Relaxed structures: SiGe8C

In SiGe8C, a fraction x of the Si atoms was replaced by Pb. Every composition used one cell of 20 atoms with 2 of these sites, and the atoms and the lattice relaxed.

SiGe8C (Cm), relaxed in PBEsol (GPAW):
{"group": "Cm", "cell": {"a": 6.7, "b": 3.861, "c": 15.988, "beta": 98.06}, "sites": [["C", "2a", 0.0011, 0, 0.0026], ["Ge", "2a", 0.0428, 0, 0.1285], ["Ge", "2a", 0.1043, 0.5, 0.8125], ["Ge", "2a", 0.156, 0.5, 0.9678], ["Ge", "2a", 0.2525, 0, 0.7564], ["Ge", "2a", 0.2989, 0.5, 0.3976], ["Ge", "2a", 0.3509, 0.5, 0.5526], ["Ge", "2a", 0.3949, 0, 0.1866], ["Ge", "2a", 0.447, 0, 0.3406], ["Si", "2a", 0.2014, 0, 0.6048]]}

PbGe8C (Cm), relaxed in PBEsol (GPAW) (doubtful: the cell's symmetry or starting geometry may have kept it from a lower structure):
{"group": "Cm", "cell": {"a": 6.834, "b": 3.949, "c": 16.623, "beta": 97.95}, "sites": [["C", "2a", 0.4978, 0.5, 0.9929], ["Ge", "2a", 0.0562, 0.5, 0.6698], ["Ge", "2a", 0.106, 0.5, 0.8188], ["Ge", "2a", 0.1565, 0, 0.4692], ["Ge", "2a", 0.2052, 0, 0.6172], ["Ge", "2a", 0.2421, 0.5, 0.2248], ["Ge", "2a", 0.3412, 0, 0.0228], ["Ge", "2a", 0.3914, 0, 0.1734], ["Ge", "2a", 0.4572, 0.5, 0.8715], ["Pb", "2a", 0.2964, 0.5, 0.3896]]}
